Trigonal Ni2Co5Pt3 from first principles

This crystal was derived from Fe2Co5Pd3 (P3m1; itself made from Co by substitution) by replacing Pd by Pt, then replacing Fe by Ni.

VASP relaxed the cell in PBEsol, with PBE PAW potentials (Co, Ni, Pt), a 500 eV cutoff, Gaussian smearing of 0.1 eV. That geometry also served for r2SCAN (VASP). A copy was also relaxed with the machine-learned potential PET-OMat-S.

Computing times, on virtual CPUs of a shared server
Method | k-points | One run
PBEsol (VASP) | 15×15×2 | 3.1 min on 12 CPUs
r2SCAN (VASP) | 15×15×2 | 13 min on 16 CPUs
PET-OMat-S | n/a | under 1 s on 1 CPU
One run is the wall time to compute the 10-atom cell from scratch, at fixed geometry with those k-points, plus any analysis of its bands, orbitals and charges, which differs between methods.

The density of states is a broadened average over interpolated bands, and can be 20% or more from the value at the Fermi level itself. The spins were started parallel, and another order may lie lower.

Property | PBEsol | PET-OMat-S | r2SCAN
Formation energy (eV/atom) | 0.074 | 0.055 | n/a
Spin moment per atom (μB) | 1.06 | n/a | 1.16
Volume per atom (Å³) | 12.15 | 12.64 | n/a
Bulk modulus (GPa) | n/a | 209 | n/a
Density of states at E_F (states/eV per atom) | 0.95 | n/a | 0.74

It has no band gap in PBEsol, and the states at the Fermi level are mainly Co d, Ni d and Pt d.

At 0 K, PET-OMat-S finds no imaginary vibration at the zone centre. In PBEsol it is unstable against its elements.

{"space_group": "P3m1 (No. 156)", "abc_angstrom": [2.602, 2.602, 20.723], "angles": [90, 90, 120], "sites": [["Ni", "1b", 0.3333, 0.6667, 0.1652], ["Ni", "1a", 0, 0, 0.4425], ["Co", "1a", 0, 0, 0.0729], ["Co", "1a", 0, 0, 0.2585], ["Co", "1b", 0.3333, 0.6667, 0.3491], ["Co", "1b", 0.3333, 0.6667, 0.5361], ["Co", "1a", 0, 0, 0.6264], ["Pt", "1b", 0.3333, 0.6667, 0.7294], ["Pt", "1a", 0, 0, 0.8498], ["Pt", "1b", 0.3333, 0.6667, 0.9701]]}